Computed properties of NaAgO (P4/nmm)

NaAgO was built from Na2O (Fm-3m) by making a 1 + 1 superlattice of Na and Ag (001) planes.

Method
Structure relaxed by PBEsol in the program GPAW. Also run on that structure: the hybrid HSE06 (Quantum ESPRESSO). Relaxed separately: the machine-learned potential MACE-MPA-0 and r2SCAN (VASP).

Computing times, on virtual CPUs of a shared server
Method | k-points | One run
PBEsol (GPAW) | 6×6×4 | 72 s on 2 CPUs
r2SCAN (VASP) | 6×6×4 | not given
HSE06 (Quantum ESPRESSO) | 3×3×3 | not given
MACE-MPA-0 | n/a | under 1 s on 1 CPU
One run is the wall time to compute the 6-atom cell from scratch, at fixed geometry with those k-points, plus any analysis of its bands, orbitals and charges, which differs between methods.

A machine-learned potential finds that this structure, once disturbed, distorts and gains at least 220 meV per atom.

Properties
Property | Method and value
Band gap (eV) | PBEsol gives 0.00, HSE06 gives 0.68, r2SCAN gives 0.00
Formation energy (eV/atom) | PBEsol gives −0.514, MACE-MPA-0 gives −0.687, r2SCAN gives −0.688
Volume per atom (Å³) | PBEsol gives 14.46, MACE-MPA-0 gives 15.23, r2SCAN gives 14.53

It has no band gap in PBEsol. Local-orbital PBE+D3 in the program CP2K has no result, as it failed a test of convergence.

Stability
At 0 K, PBEsol finds it unstable, with imaginary vibration at the zone centre (down to 127i cm⁻¹).

Structure
The crystal is tetragonal, P4/nmm (No. 129, origin choice 1), with a = 3.905 Å, c = 5.689 Å. Its sites are O 2c (0, 1/2, 0.224); Ag 2b (0, 0, 1/2); Na 2a (0, 0, 0).